Relaxed structures: SnSiO4

In SnSiO4, every Sn atom was replaced by Ti, Ge or Zr. Each began in the structure of SnSiO4, and the atoms and the lattice relaxed within its symmetry.

SnSiO4 (Cmmm), relaxed in WC (SIESTA):
{"group": "Cmmm", "cell": {"a": 6.293, "b": 6.465, "c": 2.993}, "sites": [["O", "4g", 0.2198, 0.5, 0], ["O", "4j", 0, 0.1763, 0.5], ["Si", "2a", 0, 0, 0], ["Sn", "2c", 0, 0.5, 0.5]]}

GeSiO4 (Cmmm), relaxed in WC (SIESTA):
{"group": "Cmmm", "cell": {"a": 6.082, "b": 6.149, "c": 2.815}, "sites": [["Ge", "2c", 0, 0.5, 0.5], ["O", "4g", 0.204, 0.5, 0], ["O", "4j", 0, 0.1851, 0.5], ["Si", "2a", 0, 0, 0]]}

GeSiO4 (Cmmm), held on the lattice of SnSiO4, relaxed in WC (SIESTA):
{"group": "Cmmm", "cell": {"a": 6.292, "b": 6.466, "c": 2.993}, "sites": [["Ge", "2c", 0, 0.5, 0.5], ["O", "4g", 0.2007, 0.5, 0], ["O", "4j", 0, 0.1806, 0.5], ["Si", "2a", 0, 0, 0]]}
